Relaxed structures: CoSi2

One point defect at a time was put into strained CoSi2: Co-on-Si antisite; Si-on-Co antisite; Si interstitial. The perfect cell has 24 atoms. Its lattice was held, and the atoms relaxed.

CoSi2 (R-3m), under -2.25% of biaxial strain in the (111) plane, relaxed in PBEsol (VASP):
{"group": "R-3m", "cell": {"a": 3.672, "c": 9.392}, "sites": [["Co", "3a", 0, 0, 0], ["Si", "6c", 0, 0, 0.2458]]}

A neutral Co-on-Si antisite in CoSi2 (R-3m), under -2.25% of biaxial strain in the (111) plane, 24-atom cell, spin-polarized, relaxed in PBEsol (VASP):
{"group": "R3m", "cell": {"a": 7.344, "c": 18.784}, "sites": [["Co", "3a", 0, 0, 0.3779], ["Co", "3a", 0, 0, 0.5003], ["Co", "3a", 0, 0, 0.9994], ["Co", "9b", 0.0034, 0.5017, 0.0005], ["Co", "9b", 0.1676, 0.3352, 0.8329], ["Si", "3a", 0, 0, 0.1217], ["Si", "3a", 0, 0, 0.6244], ["Si", "3a", 0, 0, 0.8765], ["Si", "9b", 0.0014, 0.5007, 0.3764], ["Si", "9b", 0.0027, 0.5014, 0.1227], ["Si", "9b", 0.1672, 0.3343, 0.9564], ["Si", "9b", 0.1672, 0.3344, 0.211]]}

A neutral Si-on-Co antisite in CoSi2 (R-3m), under -2.25% of biaxial strain in the (111) plane, 24-atom cell, relaxed in PBEsol (VASP):
{"group": "R-3m", "cell": {"a": 7.344, "c": 18.784}, "sites": [["Co", "3b", 0, 0, 0.5], ["Co", "9d", 0, 0.5, 0.5], ["Co", "9e", 0, 0.5, 0], ["Si", "3a", 0, 0, 0], ["Si", "6c", 0, 0, 0.1305], ["Si", "6c", 0, 0, 0.3785], ["Si", "18h", 0.0052, 0.5026, 0.1238], ["Si", "18h", 0.0196, 0.5098, 0.3796]]}

A neutral Si interstitial in CoSi2 (R-3m), under -2.25% of biaxial strain in the (111) plane, 24-atom cell, relaxed in PBEsol (VASP):
25
Lattice="-7.344 0 0 -3.672 -6.3601 0 3.672 2.12 6.2613" pbc="T T T"
Co -5.479 -3.115 0.023
Co -1.865 -3.115 0.023
Co -3.672 -6.267 0.076
Si -7.344 -6.189 0.106
Si -9.287 -5.17 0.936
Si -5.401 -5.17 0.936
Si -7.344 -2.082 0.884
Si -3.672 -2.204 1.008
Si -5.532 -3.116 2.363
Si -1.812 -3.116 2.363
Si 0 0.005 2.351
Si -3.672 0.099 2.504
Co 0 -2.101 3.136
Co -5.475 -5.255 3.22
Co -1.869 -5.255 3.22
Co -3.672 -2.012 3.165
Si -3.672 -4.065 3.767
Si -7.344 -4.15 3.966
Si -5.536 -1.043 3.954
Si -1.808 -1.043 3.954
Co 0 0.518 5.111
Si 0 -2.095 5.441
Si -3.672 -1.913 5.428
Si -2.092 1.067 5.47
Si 2.092 1.067 5.47
